Monoclinic HfNbTa6C4 from first principles

This crystal was modelled from TiTa3C2 (C2/m; itself made from Ta2C by substitution) by replacing Ti by Nb, then replacing 50% of the Nb by Hf in an ordered pattern.

How was it computed?
Structure relaxed by r2SCAN in the program VASP. Relaxed separately: PBEsol (GPAW) and the machine-learned potential PET-OMAD-S.

Computing times, on virtual CPUs of a shared Intel Xeon server
Method | k-points | One run
r2SCAN (VASP) | 6×6×6 | not given
PBEsol (GPAW) | 6×6×6 | 2.7 min on 6 CPUs
TPSS (VASP) | 6×6×6 | not given
PET-OMAD-S | n/a | under 1 s on 1 CPU
One run is the wall time to compute the 12-atom cell from scratch, at fixed geometry with those k-points, plus any analysis of its bands, orbitals and charges, which differs between methods.

The formation energy's elemental references include diamond-cubic C. The density of states is a broadened average over interpolated bands, and can be 20% or more from the value at the Fermi level itself.

Where are the atoms?
data_HfNbTa6C4
_symmetry_space_group_name_H-M 'Cm'
_symmetry_Int_Tables_number 8
_cell_length_a 9.973
_cell_length_b 6.264
_cell_length_c 7.367
_cell_angle_alpha 90
_cell_angle_beta 132.59
_cell_angle_gamma 90
loop_
_atom_site_label
_atom_site_fract_x
_atom_site_fract_y
_atom_site_fract_z
C1 0.2519 0.2524 0.0015
C2 0.5 0 0.5
C3 0.9989 0 0.4971
Hf1 0.0356 0 0.834
Nb1 0.9605 0 0.1682
Ta1 0.2076 0.2482 0.6662
Ta2 0.5408 0 0.8329
Ta3 0.4617 0 0.1659
Ta4 0.2917 0.2494 0.3332

What does the calculation predict?
Method | Formation energy (eV/atom) | Volume per atom (Å³) | Bulk modulus (GPa) | Density of states within 0.4 eV of E_F (states/eV per atom)
r2SCAN | −0.719 | 14.12 | n/a | 0.36
PBEsol | −0.641 | 13.89 | n/a | 0.44
PET-OMAD-S | −0.646 | 13.86 | 211 | n/a

It has no band gap in r2SCAN.

What is known of its stability?
At 0 K, PET-OMAD-S finds no imaginary vibration in a supercell of 48 atoms. Its r2SCAN energy of mixing from NbTa3C2 and HfTa3C2 in the C2/m structure is −9 meV/atom.